Relaxed structures: Sc6AsP2Sb3

One point defect at a time was put into Sc6AsP2Sb3: Sb-on-P antisite; Sb vacancy (site 1 of 2); O interstitial. The perfect cell has 36 atoms. Its lattice was held, and the atoms relaxed.

A neutral Sb-on-P antisite in Sc6AsP2Sb3 (C2/m), 36-atom cell, relaxed in r2SCAN:
36
Lattice="-1.967 -5.6845 6.6067 3.9394 4.5457 6.6067 -7.8802 4.5496 6.6047" pbc="T T T"
Sc -1.98 1.179 1.801
Sc -0.086 0.091 4.796
Sb -3.922 -2.246 6.606
Sb -0.002 -2.214 6.567
Sb -1.98 1.119 6.606
Sb 1.935 1.126 6.57
Sb -5.854 1.165 6.645
Sb -3.931 4.512 6.642
Sb -0.004 4.541 6.606
Sb 3.926 4.524 6.603
Sc -5.939 -1.163 8.424
Sc -1.939 -1.15 8.444
Sc -3.817 2.245 8.416
Sc -0.025 2.255 8.43
Sc -1.933 5.671 8.437
P -5.905 -3.408 9.907
P -1.982 -3.386 9.895
As -3.93 -0.02 9.924
P 0.002 0.002 9.912
Sb -5.905 3.419 9.908
P -1.94 3.41 9.924
As 1.949 3.406 9.895
Sc -3.94 -2.305 11.388
Sc -0.028 -2.249 11.382
Sc -1.928 1.149 11.411
Sc 1.963 1.094 11.395
Sc -0.025 4.565 11.375
Sc -5.944 1.024 11.46
Sc -3.819 4.575 11.479
Sb -3.95 2.251 13.216
Sc -7.914 0.119 14.945
Sc -5.907 3.439 15.037
Sc -4.021 6.734 14.963
As -5.903 1.145 16.515
P -3.95 4.527 16.515
Sc -3.914 2.289 17.993

A neutral Sb-on-P antisite in Sc6AsP2Sb3 (C2/m), 36-atom cell, relaxed in PBEsol:
36
Lattice="-1.9368 -5.5908 6.5707 3.8734 4.4727 6.5707 -7.7467 4.4726 6.5707" pbc="T T T"
Sc -1.947 1.163 1.801
Sc -0.092 0.099 4.75
Sb -0.004 -2.162 6.524
Sb 1.895 1.106 6.528
Sb -3.853 -2.2 6.571
Sb -1.95 1.096 6.571
Sb -5.744 1.152 6.617
Sb -3.863 4.43 6.613
Sb -0.005 4.464 6.571
Sc -5.843 -1.146 8.391
Sc -1.905 -1.127 8.414
Sc -3.742 2.206 8.392
Sc -0.031 2.213 8.396
Sc -1.897 5.573 8.41
P -1.951 -3.33 9.836
As 1.917 3.349 9.837
P -5.808 -3.351 9.853
As -3.868 -0.02 9.875
P 0.002 0.004 9.86
Sb -5.804 3.364 9.856
P -1.908 3.354 9.876
Sc -3.878 -2.274 11.316
Sc -0.036 -2.211 11.302
Sc -1.892 1.132 11.34
Sc 1.929 1.076 11.321
Sc -0.023 4.496 11.298
Sc -5.852 0.999 11.391
Sc -3.746 4.501 11.416
Sb -3.891 2.208 13.145
Sb -3.889 8.916 13.138
Sc -7.786 0.124 14.866
Sc -3.955 6.613 14.892
Sc -5.81 3.384 14.97
As -5.809 1.121 16.427
P -3.884 4.454 16.427
Sc -3.847 2.251 17.883

A neutral Sb vacancy (site 1 of 2) in Sc6AsP2Sb3 (C2/m), 36-atom cell, relaxed in r2SCAN:
35
Lattice="-1.967 -5.6845 6.6067 3.9394 4.5457 6.6067 -7.8802 4.5496 6.6047" pbc="T T T"
Sc -2.012 1.199 1.881
As -1.957 -1.133 3.299
P -0.002 2.262 3.302
Sc 0.038 0.014 4.79
Sb -3.9 -2.3 6.605
Sb -0.023 -2.318 6.607
Sb -1.979 1.116 6.609
Sb -5.933 1.188 6.602
Sb 2.011 1.205 6.607
Sc -1.945 -1.157 8.431
Sc -5.927 -1.146 8.404
Sc -3.943 2.313 8.429
Sc -0.03 2.264 8.418
Sc -1.942 5.654 8.42
Sc -7.84 2.212 8.491
Sc -5.913 5.679 8.472
P -5.905 -3.406 9.909
As -3.94 -0.002 9.909
P 0.015 -0.005 9.921
P -5.92 3.421 9.897
P -1.969 3.411 9.909
Sc -0.072 -2.273 11.327
Sc 1.967 1.13 11.346
Sc -3.936 -2.295 11.414
Sc -5.937 1.148 11.387
Sc -1.933 1.153 11.389
Sc -3.932 4.517 11.4
Sc -0.04 4.556 11.398
Sb -5.949 -1.116 13.213
Sb -1.913 -1.133 13.216
Sb -3.951 2.255 13.209
Sc -5.915 3.451 15.028
As -5.91 1.149 16.519
P -3.948 4.54 16.517
Sc -3.863 2.268 17.937

A neutral Sb vacancy (site 1 of 2) in Sc6AsP2Sb3 (C2/m), 36-atom cell, relaxed in PBEsol:
35
Lattice="-1.9368 -5.5908 6.5707 3.8734 4.4727 6.5707 -7.7467 4.4726 6.5707" pbc="T T T"
Sc -1.98 1.183 1.879
As -1.927 -1.116 3.283
P -0.003 2.226 3.286
Sc 0.037 0.017 4.748
Sb -3.836 -2.251 6.567
Sb -0.02 -2.27 6.571
Sb -1.949 1.092 6.577
Sb -5.83 1.16 6.57
Sb 1.974 1.182 6.571
Sc -5.834 -1.134 8.376
Sc -1.911 -1.145 8.406
Sc -0.031 2.229 8.387
Sc -3.879 2.279 8.396
Sc -5.818 5.584 8.437
Sc -1.903 5.562 8.395
Sc -7.707 2.176 8.455
P -5.816 3.363 9.849
P -5.808 -3.351 9.856
As -3.874 -0.002 9.856
P 0.011 -0.001 9.863
P -1.937 3.353 9.856
Sc -3.875 -2.265 11.336
Sc -0.072 -2.232 11.257
Sc -5.846 1.127 11.306
Sc -1.897 1.135 11.316
Sc 1.935 1.108 11.275
Sc -3.865 4.442 11.325
Sc -0.042 4.488 11.317
Sb -5.842 -1.093 13.145
Sb -1.89 -1.114 13.142
Sb -3.89 2.213 13.135
Sc -5.814 3.395 14.965
As -5.812 1.128 16.429
P -3.881 4.464 16.426
Sc -3.796 2.231 17.833

A neutral O interstitial in Sc6AsP2Sb3 (C2/m), 36-atom cell, relaxed in r2SCAN:
37
Lattice="-1.967 -5.6845 6.6067 3.9394 4.5457 6.6067 -7.8802 4.5496 6.6047" pbc="T T T"
Sc -1.934 1.239 1.887
P -0.022 2.24 3.469
Sc 0.153 -0.091 4.641
Sc -1.984 3.313 5.13
Sb -1.957 0.404 6.508
Sb -1.961 -5.632 6.629
Sb -3.906 -2.197 6.637
Sb -0.032 -2.229 6.64
Sb -5.84 1.158 6.595
Sb 1.903 1.171 6.608
O -1.992 2.478 7.058
Sc -0.24 2.315 8.27
Sc -3.752 2.353 8.263
Sc -7.845 2.276 8.376
Sc -1.945 5.792 8.447
Sc -5.919 -1.1 8.477
Sc -5.96 5.742 8.474
Sc -1.962 -1.26 8.747
P -5.831 3.426 9.82
As 1.94 3.399 9.808
P -7.873 0.055 9.907
P -0.013 0.058 9.927
P -2.03 3.487 9.926
P -5.874 -3.347 9.971
As -3.937 0.045 9.964
Sc -0.113 4.548 11.23
Sc -5.926 1.241 11.336
Sc -1.943 1.246 11.384
Sc 1.961 1.167 11.366
Sc -3.958 4.578 11.397
Sc -0.002 -2.205 11.468
Sb -5.972 -0.917 13.229
Sb -1.896 -0.946 13.242
Sb -3.948 2.341 13.221
Sc -5.916 3.496 15.064
As -5.912 1.208 16.548
Sc -3.897 2.347 18.033

A neutral O interstitial in Sc6AsP2Sb3 (C2/m), 36-atom cell, relaxed in PBEsol:
37
Lattice="-1.9368 -5.5908 6.5707 3.8734 4.4727 6.5707 -7.7467 4.4726 6.5707" pbc="T T T"
Sc -1.887 1.231 1.9
P -0.024 2.19 3.48
Sc 0.15 -0.129 4.571
Sc -1.955 3.243 5.096
Sb -1.919 0.315 6.485
Sb -5.723 1.117 6.543
Sb -1.926 -5.528 6.598
Sb -0.028 -2.194 6.615
Sb -3.841 -2.146 6.602
Sb 1.839 1.141 6.562
O -1.952 2.435 7.004
Sc -3.688 2.311 8.226
Sc -0.249 2.277 8.25
Sc -7.702 2.223 8.319
Sc -1.911 5.712 8.424
Sc -5.834 -1.08 8.451
Sc -5.871 5.655 8.467
Sc -1.925 -1.252 8.753
As 1.905 3.333 9.722
P -5.717 3.354 9.738
P -5.77 -3.281 9.917
As -3.879 0.041 9.92
P -7.742 0.055 9.858
P -0.009 0.069 9.879
P -2.008 3.441 9.863
Sc -0.102 4.478 11.125
Sc -5.832 1.228 11.251
Sc -1.915 1.245 11.294
Sc 1.931 1.158 11.287
Sc -3.902 4.505 11.318
Sc -0.005 -2.157 11.409
Sb -3.89 2.307 13.145
Sb -5.878 -0.874 13.17
Sb -1.864 -0.898 13.178
Sc -5.814 3.445 15.012
As -5.818 1.197 16.471
Sc -3.827 2.316 17.932
